Relaxed structures: In4AlSb3P2

Biaxial strain was applied to In4AlSb3P2 in the (001) plane. Positive strain is tensile. Indices refer to the conventional cell of the ordered crystal (Cm). The atoms and the rest of the lattice relaxed, so that the only stress is the imposed one.

In4AlSb3P2 (Cm), relaxed in optB86b-vdW (VASP):
{"group": "Cm", "cell": {"a": 22.78, "b": 4.415, "c": 6.224, "beta": 105.45}, "sites": [["Al", "2a", 0.4888, 0.5, 0.0073], ["In", "2a", 0.1081, 0.5, 0.6259], ["In", "2a", 0.1968, 0, 0.1696], ["In", "2a", 0.3026, 0.5, 0.8195], ["In", "2a", 0.4046, 0, 0.3769], ["P", "2a", 0.2043, 0.5, 0.9529], ["P", "2a", 0.4013, 0.5, 0.1454], ["Sb", "2a", 0.0002, 0.5, 0.7754], ["Sb", "2a", 0.0932, 0, 0.3369], ["Sb", "2a", 0.3001, 0, 0.5402]]}

In4AlSb3P2 (Cm), relaxed in r2SCAN+D4 (our DFT code):
{"group": "Cm", "cell": {"a": 22.633, "b": 4.386, "c": 6.184, "beta": 105.47}, "sites": [["Al", "2a", 0.4894, 0.5, 0.0079], ["In", "2a", 0.1076, 0.5, 0.6253], ["In", "2a", 0.197, 0, 0.1697], ["In", "2a", 0.3025, 0.5, 0.8198], ["In", "2a", 0.4043, 0, 0.3765], ["P", "2a", 0.204, 0.5, 0.9522], ["P", "2a", 0.4015, 0.5, 0.1452], ["Sb", "2a", 0.0936, 0, 0.3374], ["Sb", "2a", 0.3002, 0, 0.5407], ["Sb", "2a", 0.4998, 0, 0.7751]]}

In4AlSb3P2 (Cm), -0.5% biaxial strain in the (001) plane, relaxed in r2SCAN (our DFT code):
{"group": "Cm", "cell": {"a": 22.6, "b": 4.379, "c": 6.236, "beta": 105.46}, "sites": [["Al", "2a", 0.4895, 0.5, 0.0082], ["In", "2a", 0.1076, 0.5, 0.6253], ["In", "2a", 0.1971, 0, 0.1697], ["In", "2a", 0.3026, 0.5, 0.8198], ["In", "2a", 0.4044, 0, 0.3768], ["P", "2a", 0.204, 0.5, 0.9518], ["P", "2a", 0.4015, 0.5, 0.1452], ["Sb", "2a", 0.0936, 0, 0.3377], ["Sb", "2a", 0.3, 0, 0.5407], ["Sb", "2a", 0.4997, 0, 0.7749]]}

In4AlSb3P2 (Cm), -0.5% biaxial strain in the (001) plane, relaxed in PBEsol (our DFT code):
{"group": "Cm", "cell": {"a": 22.487, "b": 4.36, "c": 6.201, "beta": 105.46}, "sites": [["Al", "2a", 0.0108, 0, 0.9927], ["In", "2a", 0.0955, 0.5, 0.6234], ["In", "2a", 0.1975, 0, 0.1802], ["In", "2a", 0.303, 0.5, 0.8304], ["In", "2a", 0.3919, 0, 0.3746], ["P", "2a", 0.0989, 0, 0.8542], ["P", "2a", 0.2959, 0, 0.0471], ["Sb", "2a", 0.1999, 0.5, 0.4592], ["Sb", "2a", 0.4066, 0.5, 0.6625], ["Sb", "2a", 0.4999, 0, 0.2257]]}

In4AlSb3P2 (Cm), -0.5% biaxial strain in the (001) plane, relaxed in r2SCAN+D4 (our DFT code):
{"group": "Cm", "cell": {"a": 22.52, "b": 4.364, "c": 6.214, "beta": 105.45}, "sites": [["Al", "2a", 0.4895, 0.5, 0.008], ["In", "2a", 0.1077, 0.5, 0.6254], ["In", "2a", 0.197, 0, 0.1697], ["In", "2a", 0.3026, 0.5, 0.8199], ["In", "2a", 0.4044, 0, 0.3768], ["P", "2a", 0.204, 0.5, 0.9521], ["P", "2a", 0.4015, 0.5, 0.1453], ["Sb", "2a", 0.0935, 0, 0.3375], ["Sb", "2a", 0.3, 0, 0.5406], ["Sb", "2a", 0.4997, 0, 0.7747]]}

In4AlSb3P2 (Cm), +0.5% biaxial strain in the (001) plane, relaxed in r2SCAN (our DFT code):
{"group": "Cm", "cell": {"a": 22.827, "b": 4.423, "c": 6.177, "beta": 105.5}, "sites": [["Al", "2a", 0.4894, 0.5, 0.0082], ["In", "2a", 0.1074, 0.5, 0.6251], ["In", "2a", 0.1971, 0, 0.1697], ["In", "2a", 0.3023, 0.5, 0.8196], ["In", "2a", 0.4042, 0, 0.3764], ["P", "2a", 0.204, 0.5, 0.952], ["P", "2a", 0.4016, 0.5, 0.145], ["Sb", "2a", 0.0938, 0, 0.3375], ["Sb", "2a", 0.3003, 0, 0.541], ["Sb", "2a", 0.4999, 0, 0.7755]]}

In4AlSb3P2 (Cm), +0.5% biaxial strain in the (001) plane, relaxed in PBEsol (our DFT code):
{"group": "Cm", "cell": {"a": 22.713, "b": 4.404, "c": 6.14, "beta": 105.5}, "sites": [["Al", "2a", 0.489, 0.5, 0.0073], ["In", "2a", 0.1078, 0.5, 0.6253], ["In", "2a", 0.197, 0, 0.1695], ["In", "2a", 0.3022, 0.5, 0.8197], ["In", "2a", 0.4044, 0, 0.3762], ["P", "2a", 0.2041, 0.5, 0.9531], ["P", "2a", 0.4012, 0.5, 0.1456], ["Sb", "2a", 0.0003, 0.5, 0.7751], ["Sb", "2a", 0.0936, 0, 0.3372], ["Sb", "2a", 0.3004, 0, 0.5411]]}

In4AlSb3P2 (Cm), +0.5% biaxial strain in the (001) plane, relaxed in r2SCAN+D4 (our DFT code):
{"group": "Cm", "cell": {"a": 22.746, "b": 4.407, "c": 6.154, "beta": 105.49}, "sites": [["Al", "2a", 0.4893, 0.5, 0.0079], ["In", "2a", 0.1075, 0.5, 0.6252], ["In", "2a", 0.1971, 0, 0.1697], ["In", "2a", 0.3023, 0.5, 0.8198], ["In", "2a", 0.4043, 0, 0.3763], ["P", "2a", 0.204, 0.5, 0.9523], ["P", "2a", 0.4016, 0.5, 0.1451], ["Sb", "2a", 0.0937, 0, 0.3373], ["Sb", "2a", 0.3003, 0, 0.5409], ["Sb", "2a", 0.4999, 0, 0.7754]]}

In4AlSb3P2 (Cm), +1% biaxial strain in the (001) plane, relaxed in r2SCAN (our DFT code):
{"group": "Cm", "cell": {"a": 22.941, "b": 4.445, "c": 6.147, "beta": 105.51}, "sites": [["Al", "2a", 0.0107, 0, 0.9918], ["In", "2a", 0.0958, 0.5, 0.6238], ["In", "2a", 0.1978, 0, 0.1804], ["In", "2a", 0.3029, 0.5, 0.8303], ["In", "2a", 0.3927, 0, 0.375], ["P", "2a", 0.0983, 0, 0.8551], ["P", "2a", 0.296, 0, 0.0479], ["Sb", "2a", 0, 0.5, 0.2242], ["Sb", "2a", 0.1996, 0.5, 0.4589], ["Sb", "2a", 0.4061, 0.5, 0.6626]]}

In4AlSb3P2 (Cm), +1% biaxial strain in the (001) plane, relaxed in PBEsol (our DFT code):
{"group": "Cm", "cell": {"a": 22.826, "b": 4.426, "c": 6.11, "beta": 105.51}, "sites": [["Al", "2a", 0.4889, 0.5, 0.0074], ["In", "2a", 0.1078, 0.5, 0.6252], ["In", "2a", 0.197, 0, 0.1695], ["In", "2a", 0.3021, 0.5, 0.8197], ["In", "2a", 0.4043, 0, 0.376], ["P", "2a", 0.2041, 0.5, 0.9532], ["P", "2a", 0.4012, 0.5, 0.1455], ["Sb", "2a", 0.0004, 0.5, 0.7754], ["Sb", "2a", 0.0937, 0, 0.337], ["Sb", "2a", 0.3005, 0, 0.5412]]}

In4AlSb3P2 (Cm), +1% biaxial strain in the (001) plane, relaxed in optB86b-vdW (VASP):
{"group": "Cm", "cell": {"a": 23.009, "b": 4.459, "c": 6.161, "beta": 105.48}, "sites": [["Al", "2a", 0.0114, 0, 0.9927], ["In", "2a", 0.0955, 0.5, 0.6235], ["In", "2a", 0.1978, 0, 0.1806], ["In", "2a", 0.3032, 0.5, 0.8304], ["In", "2a", 0.3921, 0, 0.3744], ["P", "2a", 0.0986, 0, 0.8548], ["P", "2a", 0.2957, 0, 0.0468], ["Sb", "2a", 0.1996, 0.5, 0.4596], ["Sb", "2a", 0.4067, 0.5, 0.6634], ["Sb", "2a", 0.4996, 0, 0.2239]]}

In4AlSb3P2 (Cm), +1% biaxial strain in the (001) plane, relaxed in r2SCAN+D4 (our DFT code):
{"group": "Cm", "cell": {"a": 22.86, "b": 4.429, "c": 6.124, "beta": 105.5}, "sites": [["Al", "2a", 0.0107, 0, 0.9921], ["In", "2a", 0.0958, 0.5, 0.6239], ["In", "2a", 0.1978, 0, 0.1803], ["In", "2a", 0.3029, 0.5, 0.8303], ["In", "2a", 0.3926, 0, 0.3749], ["P", "2a", 0.0984, 0, 0.855], ["P", "2a", 0.296, 0, 0.0476], ["Sb", "2a", 0.1996, 0.5, 0.459], ["Sb", "2a", 0.4062, 0.5, 0.6628], ["Sb", "2a", 0.5, 0, 0.2243]]}

In4AlSb3P2 (Cm), +1% biaxial strain in the (001) plane, other dimensions held, relaxed in r2SCAN (our DFT code):
{"group": "Cm", "cell": {"a": 22.941, "b": 4.445, "c": 6.211, "beta": 105.63}, "sites": [["Al", "2a", 0.0106, 0, 0.9915], ["In", "2a", 0.0959, 0.5, 0.6236], ["In", "2a", 0.1978, 0, 0.1806], ["In", "2a", 0.3028, 0.5, 0.8303], ["In", "2a", 0.3928, 0, 0.3752], ["P", "2a", 0.0983, 0, 0.8552], ["P", "2a", 0.2961, 0, 0.0483], ["Sb", "2a", 0.0002, 0.5, 0.2243], ["Sb", "2a", 0.1996, 0.5, 0.4587], ["Sb", "2a", 0.406, 0.5, 0.6622]]}

In4AlSb3P2 (Cm), +1% biaxial strain in the (001) plane, other dimensions held, relaxed in PBEsol (our DFT code):
{"group": "Cm", "cell": {"a": 22.826, "b": 4.426, "c": 6.175, "beta": 105.63}, "sites": [["Al", "2a", 0.4891, 0.5, 0.0079], ["In", "2a", 0.1076, 0.5, 0.6253], ["In", "2a", 0.1972, 0, 0.1694], ["In", "2a", 0.3021, 0.5, 0.8196], ["In", "2a", 0.4042, 0, 0.376], ["P", "2a", 0.2041, 0.5, 0.9527], ["P", "2a", 0.4012, 0.5, 0.1454], ["Sb", "2a", 0.0002, 0.5, 0.7752], ["Sb", "2a", 0.0938, 0, 0.3373], ["Sb", "2a", 0.3005, 0, 0.5414]]}

In4AlSb3P2 (Cm), +1% biaxial strain in the (001) plane, other dimensions held, relaxed in r2SCAN+D4 (our DFT code):
{"group": "Cm", "cell": {"a": 22.86, "b": 4.429, "c": 6.189, "beta": 105.62}, "sites": [["Al", "2a", 0.0106, 0, 0.9917], ["In", "2a", 0.0958, 0.5, 0.6237], ["In", "2a", 0.1978, 0, 0.1805], ["In", "2a", 0.3028, 0.5, 0.8303], ["In", "2a", 0.3927, 0, 0.3751], ["P", "2a", 0.0983, 0, 0.8551], ["P", "2a", 0.296, 0, 0.048], ["Sb", "2a", 0.0001, 0.5, 0.2244], ["Sb", "2a", 0.1996, 0.5, 0.4588], ["Sb", "2a", 0.4061, 0.5, 0.6624]]}
